Crystal record: Li18Si3Ge5 (P3m1)

This crystal was modelled from Li9Ge4 (P63/mmc) by replacing 37.5% of the Ge by Si in an ordered pattern.

We optimised the atoms and lattice with plane-wave PBE in GPAW, keeping the symmetry. For comparison we relaxed it with the machine-learned potential PET-OMat-S.

Computing times, on virtual CPUs of a shared server
Method | k-points | One run
PBE (GPAW) | 9×9×2 | 2.2 min on 2 CPUs
r2SCAN (VASP) | 9×9×2 | not given
PET-OMat-S | n/a | under 1 s on 1 CPU
One run is the wall time to compute the 26-atom cell from scratch, at fixed geometry with those k-points, plus any analysis of its bands, orbitals and charges, which differs between methods.

The density of states is a broadened average over interpolated bands, and can be 20% or more from the value at the Fermi level itself. The k-mesh alone can make changes of about 3% in the density of states, so its trend here is hardly resolved.

The crystal is trigonal (P3m1). Its primitive cell in extended XYZ format, in Å:
26
Lattice="3.8505 2.2231 0 -3.8505 2.2231 0 0 0 23.616" pbc="T T T"
Li 1.284 2.223 5.928
Li -1.284 2.223 17.714
Li -1.284 2.223 12.212
Li 1.284 2.223 11.424
Li 1.284 2.223 0.381
Li -1.284 2.223 23.211
Li -1.284 2.223 14.882
Li 1.284 2.223 8.664
Li 1.284 2.223 13.991
Li -1.284 2.223 9.591
Li -1.284 2.223 2.212
Li 1.284 2.223 21.437
Li 0 0 19.528
Li 0 0 4.141
Li 0 0 7.633
Li 0 0 15.896
Li -1.284 2.223 20.546
Li 1.284 2.223 3.116
Si 0 0 13.057
Si 0 0 22.374
Si -1.284 2.223 7.089
Ge 0 0 10.55
Ge 0 0 1.269
Ge 1.284 2.223 16.513
Ge -1.284 2.223 4.731
Ge 1.284 2.223 18.916

Method | Formation energy (eV/atom) | Volume per atom (Å³) | Bulk modulus (GPa) | Density of states within 0.4 eV of E_F (states/eV per atom)
PBE | −0.307 | 15.55 | n/a | 0.20
PET-OMat-S | −0.312 | 15.33 | 36 | n/a

It has no band gap in PBE.

At 0 K, PET-OMat-S finds no imaginary vibration at the zone centre. Its PBE energy of mixing from Li9Ge4 and Li9Si4 in the P63/mmc structure is +3 meV/atom.